Relaxed structures: BaSnF6

A uniaxial stress strained BaSnF6 along [11-20]. Positive strain is tensile. Indices refer to the conventional cell of the ordered crystal (R-3m). The atoms and the rest of the lattice relaxed, so that the only stress is the imposed one.

BaSnF6 (R-3m), relaxed in LDA (VASP):
{"group": "R-3m", "cell": {"a": 7.352, "c": 7.269}, "sites": [["Ba", "3a", 0, 0, 0], ["F", "18h", 0.0915, 0.5457, 0.3362], ["Sn", "3b", 0, 0, 0.5]]}

BaSnF6 (R-3m), relaxed in r2SCAN+SOC (our DFT code):
{"group": "R-3m", "cell": {"a": 7.518, "c": 7.418}, "sites": [["Ba", "3a", 0, 0, 0], ["F", "18h", 0.0953, 0.5476, 0.331], ["Sn", "3b", 0, 0, 0.5]]}

BaSnF6 (R-3m), relaxed in r2SCAN-L (VASP):
{"group": "R-3m", "cell": {"a": 7.498, "c": 7.412}, "sites": [["Ba", "3a", 0, 0, 0], ["F", "18h", 0.0937, 0.5468, 0.333], ["Sn", "3b", 0, 0, 0.5]]}

BaSnF6 (R-3m), relaxed in PBEsol+D3 (SIESTA):
{"group": "R-3m", "cell": {"a": 7.506, "c": 7.374}, "sites": [["Ba", "3a", 0, 0, 0], ["F", "18h", 0.0934, 0.5467, 0.3365], ["Sn", "3b", 0, 0, 0.5]]}

BaSnF6 (R-3m), -2% uniaxial strain along [11-20], relaxed in r2SCAN (our DFT code):
{"group": "C2/m", "cell": {"a": 6.598, "b": 7.367, "c": 5.05, "beta": 101.9}, "sites": [["Ba", "2a", 0, 0, 0], ["F", "4i", 0.2168, 0, 0.5685], ["F", "8j", 0.1034, 0.3193, 0.7836], ["Sn", "2d", 0, 0.5, 0.5]]}

BaSnF6 (R-3m), -2% uniaxial strain along [11-20], relaxed in PBEsol (our DFT code):
{"group": "C2/m", "cell": {"a": 6.593, "b": 7.357, "c": 5.041, "beta": 102.17}, "sites": [["Ba", "2a", 0, 0, 0], ["F", "4i", 0.2145, 0, 0.5648], ["F", "8j", 0.1044, 0.3185, 0.7862], ["Sn", "2d", 0, 0.5, 0.5]]}

BaSnF6 (R-3m), -2% uniaxial strain along [11-20], relaxed in r2SCAN+SOC (our DFT code):
{"group": "C2/m", "cell": {"a": 6.601, "b": 7.367, "c": 5.051, "beta": 101.92}, "sites": [["Ba", "2a", 0, 0, 0], ["F", "4i", 0.2168, 0, 0.5679], ["F", "8j", 0.1032, 0.3192, 0.7836], ["Sn", "2d", 0, 0.5, 0.5]]}

BaSnF6 (R-3m), -2% uniaxial strain along [11-20], relaxed in HSE06 (our DFT code):
{"group": "C2/m", "cell": {"a": 6.683, "b": 7.416, "c": 5.081, "beta": 102.03}, "sites": [["Ba", "2a", 0, 0, 0], ["F", "4i", 0.2201, 0, 0.5649], ["F", "8j", 0.1003, 0.3199, 0.7813], ["Sn", "2d", 0, 0.5, 0.5]]}

BaSnF6 (R-3m), -2% uniaxial strain along [11-20], relaxed in PBEsol+D3 (SIESTA):
{"group": "C2/m", "cell": {"a": 6.562, "b": 7.356, "c": 5.049, "beta": 102.17}, "sites": [["Ba", "2a", 0, 0, 0], ["F", "4i", 0.2099, 0, 0.5638], ["F", "8j", 0.1081, 0.3179, 0.7898], ["Sn", "2d", 0, 0.5, 0.5]]}

BaSnF6 (R-3m), -1% uniaxial strain along [11-20], relaxed in r2SCAN (our DFT code):
{"group": "C2/m", "cell": {"a": 6.59, "b": 7.442, "c": 5.021, "beta": 101.74}, "sites": [["Ba", "2a", 0, 0, 0], ["F", "4i", 0.2167, 0, 0.571], ["F", "8j", 0.104, 0.3203, 0.7835], ["Sn", "2d", 0, 0.5, 0.5]]}

BaSnF6 (R-3m), -1% uniaxial strain along [11-20], relaxed in PBEsol (our DFT code):
{"group": "C2/m", "cell": {"a": 6.575, "b": 7.432, "c": 5.01, "beta": 101.91}, "sites": [["Ba", "2a", 0, 0, 0], ["F", "4i", 0.2143, 0, 0.569], ["F", "8j", 0.1056, 0.3197, 0.786], ["Sn", "2d", 0, 0.5, 0.5]]}

BaSnF6 (R-3m), -1% uniaxial strain along [11-20], relaxed in r2SCAN+SOC (our DFT code):
{"group": "C2/m", "cell": {"a": 6.589, "b": 7.442, "c": 5.02, "beta": 101.73}, "sites": [["Ba", "2a", 0, 0, 0], ["F", "4i", 0.2167, 0, 0.5712], ["F", "8j", 0.104, 0.3203, 0.7835], ["Sn", "2d", 0, 0.5, 0.5]]}

BaSnF6 (R-3m), -1% uniaxial strain along [11-20], relaxed in HSE06 (our DFT code):
{"group": "C2/m", "cell": {"a": 6.656, "b": 7.491, "c": 5.053, "beta": 101.67}, "sites": [["Ba", "2a", 0, 0, 0], ["F", "4i", 0.2198, 0, 0.5701], ["F", "8j", 0.1018, 0.3213, 0.7809], ["Sn", "2d", 0, 0.5, 0.5]]}

BaSnF6 (R-3m), -1% uniaxial strain along [11-20], relaxed in PBEsol+D3 (SIESTA):
{"group": "C2/m", "cell": {"a": 6.558, "b": 7.431, "c": 5.012, "beta": 101.97}, "sites": [["Ba", "2a", 0, 0, 0], ["F", "4i", 0.2103, 0, 0.5678], ["F", "8j", 0.1093, 0.3191, 0.7899], ["Sn", "2d", 0, 0.5, 0.5]]}

BaSnF6 (R-3m), +1% uniaxial strain along [11-20], relaxed in r2SCAN (our DFT code):
{"group": "C2/m", "cell": {"a": 6.568, "b": 7.593, "c": 4.975, "beta": 101.51}, "sites": [["Ba", "2a", 0, 0, 0], ["F", "4i", 0.2165, 0, 0.5764], ["F", "8j", 0.1059, 0.3227, 0.7831], ["Sn", "2d", 0, 0.5, 0.5]]}

BaSnF6 (R-3m), +1% uniaxial strain along [11-20], relaxed in PBEsol (our DFT code):
{"group": "C2/m", "cell": {"a": 6.549, "b": 7.582, "c": 4.964, "beta": 101.62}, "sites": [["Ba", "2a", 0, 0, 0], ["F", "4i", 0.2141, 0, 0.5753], ["F", "8j", 0.1079, 0.3222, 0.7855], ["Sn", "2d", 0, 0.5, 0.5]]}

BaSnF6 (R-3m), +1% uniaxial strain along [11-20], relaxed in r2SCAN+SOC (our DFT code):
{"group": "C2/m", "cell": {"a": 6.574, "b": 7.593, "c": 4.972, "beta": 101.52}, "sites": [["Ba", "2a", 0, 0, 0], ["F", "4i", 0.2166, 0, 0.5759], ["F", "8j", 0.1056, 0.3226, 0.7833], ["Sn", "2d", 0, 0.5, 0.5]]}

BaSnF6 (R-3m), +1% uniaxial strain along [11-20], relaxed in HSE06 (our DFT code):
{"group": "C2/m", "cell": {"a": 6.616, "b": 7.643, "c": 5.013, "beta": 101.28}, "sites": [["Ba", "2a", 0, 0, 0], ["F", "4i", 0.2195, 0, 0.5779], ["F", "8j", 0.1046, 0.3241, 0.7801], ["Sn", "2d", 0, 0.5, 0.5]]}

BaSnF6 (R-3m), +1% uniaxial strain along [11-20], relaxed in PBEsol+D3 (SIESTA):
{"group": "C2/m", "cell": {"a": 6.549, "b": 7.581, "c": 4.959, "beta": 101.79}, "sites": [["Ba", "2a", 0, 0, 0], ["F", "4i", 0.2102, 0, 0.5721], ["F", "8j", 0.1106, 0.3211, 0.7896], ["Sn", "2d", 0, 0.5, 0.5]]}

BaSnF6 (R-3m), +2% uniaxial strain along [11-20], relaxed in r2SCAN (our DFT code):
{"group": "C2/m", "cell": {"a": 6.563, "b": 7.668, "c": 4.955, "beta": 101.46}, "sites": [["Ba", "2a", 0, 0, 0], ["F", "4i", 0.2165, 0, 0.5783], ["F", "8j", 0.1067, 0.3239, 0.783], ["Sn", "2d", 0, 0.5, 0.5]]}

BaSnF6 (R-3m), +2% uniaxial strain along [11-20], relaxed in PBEsol (our DFT code):
{"group": "C2/m", "cell": {"a": 6.537, "b": 7.657, "c": 4.947, "beta": 101.55}, "sites": [["Ba", "2a", 0, 0, 0], ["F", "4i", 0.214, 0, 0.578], ["F", "8j", 0.1091, 0.3235, 0.7852], ["Sn", "2d", 0, 0.5, 0.5]]}

BaSnF6 (R-3m), +2% uniaxial strain along [11-20], relaxed in LDA (VASP):
{"group": "C2/m", "cell": {"a": 6.44, "b": 7.499, "c": 4.839, "beta": 101.45}, "sites": [["Ba", "2a", 0, 0, 0], ["F", "4i", 0.2097, 0, 0.5755], ["F", "8j", 0.1102, 0.3206, 0.7904], ["Sn", "2d", 0, 0.5, 0.5]]}

BaSnF6 (R-3m), +2% uniaxial strain along [11-20], relaxed in r2SCAN+SOC (our DFT code):
{"group": "C2/m", "cell": {"a": 6.564, "b": 7.668, "c": 4.955, "beta": 101.47}, "sites": [["Ba", "2a", 0, 0, 0], ["F", "4i", 0.2165, 0, 0.5782], ["F", "8j", 0.1066, 0.3239, 0.783], ["Sn", "2d", 0, 0.5, 0.5]]}

BaSnF6 (R-3m), +2% uniaxial strain along [11-20], relaxed in r2SCAN-L (VASP):
{"group": "C2/m", "cell": {"a": 6.555, "b": 7.648, "c": 4.939, "beta": 101.37}, "sites": [["Ba", "2a", 0, 0, 0], ["F", "4i", 0.2139, 0, 0.5783], ["F", "8j", 0.1084, 0.3226, 0.7859], ["Sn", "2d", 0, 0.5, 0.5]]}

BaSnF6 (R-3m), +2% uniaxial strain along [11-20], relaxed in HSE06 (our DFT code):
{"group": "C2/m", "cell": {"a": 6.595, "b": 7.718, "c": 5.001, "beta": 101.17}, "sites": [["Ba", "2a", 0, 0, 0], ["F", "4i", 0.2192, 0, 0.581], ["F", "8j", 0.1061, 0.3256, 0.7796], ["Sn", "2d", 0, 0.5, 0.5]]}

BaSnF6 (R-3m), +2% uniaxial strain along [11-20], relaxed in PBEsol+D3 (SIESTA):
{"group": "C2/m", "cell": {"a": 6.545, "b": 7.656, "c": 4.936, "beta": 101.73}, "sites": [["Ba", "2a", 0, 0, 0], ["F", "4i", 0.2104, 0, 0.5748], ["F", "8j", 0.1117, 0.3224, 0.7896], ["Sn", "2d", 0, 0.5, 0.5]]}

BaSnF6 (R-3m), +2% uniaxial strain along [11-20], other dimensions held, relaxed in r2SCAN (our DFT code):
{"group": "C2/m", "cell": {"a": 6.58, "b": 7.668, "c": 4.995, "beta": 101.6}, "sites": [["Ba", "2a", 0, 0, 0], ["F", "4i", 0.2171, 0, 0.5771], ["F", "8j", 0.1061, 0.324, 0.782], ["Sn", "2d", 0, 0.5, 0.5]]}

BaSnF6 (R-3m), +2% uniaxial strain along [11-20], other dimensions held, relaxed in PBEsol (our DFT code):
{"group": "C2/m", "cell": {"a": 6.561, "b": 7.657, "c": 4.985, "beta": 101.74}, "sites": [["Ba", "2a", 0, 0, 0], ["F", "4i", 0.2149, 0, 0.5767], ["F", "8j", 0.1086, 0.3236, 0.7844], ["Sn", "2d", 0, 0.5, 0.5]]}

BaSnF6 (R-3m), +2% uniaxial strain along [11-20], other dimensions held, relaxed in r2SCAN+SOC (our DFT code):
{"group": "C2/m", "cell": {"a": 6.58, "b": 7.668, "c": 4.995, "beta": 101.6}, "sites": [["Ba", "2a", 0, 0, 0], ["F", "4i", 0.2171, 0, 0.5771], ["F", "8j", 0.1061, 0.324, 0.782], ["Sn", "2d", 0, 0.5, 0.5]]}

BaSnF6 (R-3m), +2% uniaxial strain along [11-20], other dimensions held, relaxed in HSE06 (our DFT code):
{"group": "C2/m", "cell": {"a": 6.634, "b": 7.718, "c": 5.032, "beta": 101.44}, "sites": [["Ba", "2a", 0, 0, 0], ["F", "4i", 0.2204, 0, 0.5792], ["F", "8j", 0.1054, 0.3256, 0.779], ["Sn", "2d", 0, 0.5, 0.5]]}

BaSnF6 (R-3m), +2% uniaxial strain along [11-20], other dimensions held, relaxed in PBEsol+D3 (SIESTA):
{"group": "C2/m", "cell": {"a": 6.553, "b": 7.656, "c": 4.982, "beta": 101.85}, "sites": [["Ba", "2a", 0, 0, 0], ["F", "4i", 0.2106, 0, 0.5733], ["F", "8j", 0.1112, 0.3226, 0.7887], ["Sn", "2d", 0, 0.5, 0.5]]}
